Relaxed structures: YCo3Cu2

In YCo3Cu2, one Co atom in 18 was replaced by Al, Fe or Ir. All runs used one cell of 36 atoms, in which the atoms and the lattice relaxed.

YCo3Cu2 (P6/mmm), spin-polarized, relaxed in r2SCAN:
{"group": "P6/mmm", "cell": {"a": 4.857, "c": 4.128}, "sites": [["Co", "3g", 0, 0.5, 0.5], ["Cu", "2c", "1/3", "2/3", 0], ["Y", "1a", 0, 0, 0]]}

YCo3Cu2 (P6/mmm), spin-polarized, relaxed in PBEsol:
{"group": "P6/mmm", "cell": {"a": 4.821, "c": 4.009}, "sites": [["Co", "3g", 0, 0.5, 0.5], ["Cu", "2c", "1/3", "2/3", 0], ["Y", "1a", 0, 0, 0]]}

Al substituting for Co in YCo3Cu2 (P6/mmm), 1 in 18, spin-polarized, relaxed in r2SCAN:
{"group": "Cmmm", "cell": {"a": 8.444, "b": 14.572, "c": 8.283}, "sites": [["Al", "2a", 0, 0, 0], ["Co", "2d", 0, 0, 0.5], ["Co", "4e", 0.25, 0.25, 0], ["Co", "4f", 0.25, 0.25, 0.5], ["Co", "4i", 0, 0.3316, 0], ["Co", "4j", 0, 0.3335, 0.5], ["Co", "8p", 0.2442, 0.4164, 0], ["Co", "8q", 0.2494, 0.0834, 0.5], ["Cu", "8o", 0.1678, 0, 0.2509], ["Cu", "16r", 0.1674, 0.3339, 0.25], ["Y", "4l", 0, 0.5, 0.2577], ["Y", "8n", 0, 0.1684, 0.2613]]}

Al substituting for Co in YCo3Cu2 (P6/mmm), 1 in 18, spin-polarized, relaxed in PBEsol:
{"group": "Cmmm", "cell": {"a": 8.396, "b": 14.473, "c": 8.032}, "sites": [["Al", "2a", 0, 0, 0], ["Co", "2d", 0, 0, 0.5], ["Co", "4e", 0.25, 0.25, 0], ["Co", "4f", 0.25, 0.25, 0.5], ["Co", "4i", 0, 0.3328, 0], ["Co", "4j", 0, 0.3339, 0.5], ["Co", "8p", 0.2425, 0.4178, 0], ["Co", "8q", 0.2491, 0.0838, 0.5], ["Cu", "8o", 0.169, 0, 0.2515], ["Cu", "16r", 0.1677, 0.3339, 0.2498], ["Y", "4l", 0, 0.5, 0.2548], ["Y", "8n", 0, 0.1687, 0.2583]]}

Fe substituting for Co in YCo3Cu2 (P6/mmm), 1 in 18, spin-polarized, relaxed in r2SCAN:
{"group": "Cmmm", "cell": {"a": 8.417, "b": 14.577, "c": 8.259}, "sites": [["Co", "2b", 0, 0.5, 0], ["Co", "4e", 0.25, 0.25, 0], ["Co", "4f", 0.25, 0.25, 0.5], ["Co", "4i", 0, 0.1663, 0], ["Co", "4j", 0, 0.1672, 0.5], ["Co", "8p", 0.2493, 0.4166, 0], ["Co", "8q", 0.2499, 0.0826, 0.5], ["Cu", "8o", 0.1661, 0.5, 0.2491], ["Cu", "16r", 0.1673, 0.166, 0.2502], ["Fe", "2c", 0, 0.5, 0.5], ["Y", "4k", 0, 0, 0.2455], ["Y", "8n", 0, 0.3317, 0.2444]]}

Fe substituting for Co in YCo3Cu2 (P6/mmm), 1 in 18, spin-polarized, relaxed in PBEsol:
{"group": "Cmmm", "cell": {"a": 8.344, "b": 14.477, "c": 8.031}, "sites": [["Co", "2d", 0, 0, 0.5], ["Co", "4e", 0.25, 0.25, 0], ["Co", "4f", 0.25, 0.25, 0.5], ["Co", "4i", 0, 0.3332, 0], ["Co", "4j", 0, 0.3335, 0.5], ["Co", "8p", 0.2491, 0.083, 0], ["Co", "8q", 0.2499, 0.0834, 0.5], ["Cu", "8o", 0.1669, 0, 0.2512], ["Cu", "16r", 0.1668, 0.3336, 0.2498], ["Fe", "2a", 0, 0, 0], ["Y", "4l", 0, 0.5, 0.2497], ["Y", "8n", 0, 0.1674, 0.2512]]}

Ir substituting for Co in YCo3Cu2 (P6/mmm), 1 in 18, spin-polarized, relaxed in r2SCAN:
{"group": "Cmmm", "cell": {"a": 8.513, "b": 14.522, "c": 8.271}, "sites": [["Co", "2b", 0, 0.5, 0], ["Co", "4e", 0.25, 0.25, 0], ["Co", "4f", 0.25, 0.25, 0.5], ["Co", "4i", 0, 0.1679, 0], ["Co", "4j", 0, 0.1695, 0.5], ["Co", "8p", 0.2477, 0.0834, 0], ["Co", "8q", 0.2416, 0.0845, 0.5], ["Cu", "8o", 0.1727, 0.5, 0.2477], ["Cu", "16r", 0.1667, 0.1679, 0.2494], ["Ir", "2c", 0, 0.5, 0.5], ["Y", "4k", 0, 0, 0.2511], ["Y", "8n", 0, 0.335, 0.2592]]}

Ir substituting for Co in YCo3Cu2 (P6/mmm), 1 in 18, spin-polarized, relaxed in PBEsol:
{"group": "Cmmm", "cell": {"a": 8.446, "b": 14.412, "c": 8.038}, "sites": [["Co", "2d", 0, 0, 0.5], ["Co", "4e", 0.25, 0.25, 0], ["Co", "4f", 0.25, 0.25, 0.5], ["Co", "4i", 0, 0.3312, 0], ["Co", "4j", 0, 0.3325, 0.5], ["Co", "8p", 0.2425, 0.4155, 0], ["Co", "8q", 0.2479, 0.4161, 0.5], ["Cu", "8o", 0.1741, 0, 0.2532], ["Cu", "16r", 0.1661, 0.332, 0.2504], ["Ir", "2a", 0, 0, 0], ["Y", "4l", 0, 0.5, 0.2495], ["Y", "8n", 0, 0.1646, 0.2488]]}
